Cubic CsRbAuBr from first principles

This crystal was built from CsRbAuI (F-43m) by replacing I by Br.

HSE06: hybrid DFT (VASP), gave the structure
r2SCAN: meta-GGA DFT (VASP), relaxed for itself
PET-MAD-S 1.6+D3(BJ): machine-learned potential, relaxed for itself

Computing times, on virtual CPUs of a shared Intel Xeon server
Method | k-points | One run
HSE06 (VASP) | 4×4×4 | not given
r2SCAN (VASP) | 6×6×6 | not given
r2SCAN+D3(BJ) (GPAW) | 6×6×6 | 1.9 min on 2 CPUs
OFR2 (VASP) | 6×6×6 | not given
r2SCAN0 (VASP) | 3×3×3 | not given
PET-MAD-S 1.6+D3(BJ) | n/a | under 1 s on 1 CPU
One run is the wall time to compute the 4-atom cell from scratch, at fixed geometry with those k-points, plus any analysis of its bands, orbitals and charges, which differs between methods. Semilocal runs correct the energies, forces and stresses of HSE06 (VASP) for a coarse k-mesh, and a single run's time leaves them out.

The formation energy's elemental references include the Br2 molecule.

Property | Method and value
Band gap (eV) | HSE06 gives 3.69, r2SCAN gives 3.49
Formation energy (eV/atom) | HSE06 gives −1.051, r2SCAN gives −1.191, PET-MAD-S 1.6+D3(BJ) gives −1.207
Volume per atom (Å³) | HSE06 gives 39.74, r2SCAN gives 37.89, PET-MAD-S 1.6+D3(BJ) gives 36.57
Bulk modulus (GPa) | PET-MAD-S 1.6+D3(BJ) gives 9
Harmonic-mean electron mass (m_e) | r2SCAN gives 0.451

In HSE06 the gap is indirect; the valence edge is mainly Au s and Br p. r2SCAN0 typically makes a semiconductor's gap 0.7 eV too wide. The hybrid r2SCAN0 in the program VASP disagrees on the band gap, giving 4.63 eV.

At 0 K, PBEsol in the program VASP finds no imaginary vibration at the zone centre, though PET-MAD-S 1.6+D3(BJ) finds it unstable, with imaginary vibration in a supercell of 32 atoms (down to 41i cm⁻¹).

data_CsRbAuBr
_symmetry_space_group_name_H-M 'F-43m'
_symmetry_Int_Tables_number 216
_cell_length_a 8.599
_cell_length_b 8.599
_cell_length_c 8.599
_cell_angle_alpha 90
_cell_angle_beta 90
_cell_angle_gamma 90
loop_
_atom_site_label
_atom_site_fract_x
_atom_site_fract_y
_atom_site_fract_z
Rb1 0 0 0.5
Br1 0.25 0.25 0.75
Cs1 0 0 0
Au1 0.25 0.25 0.25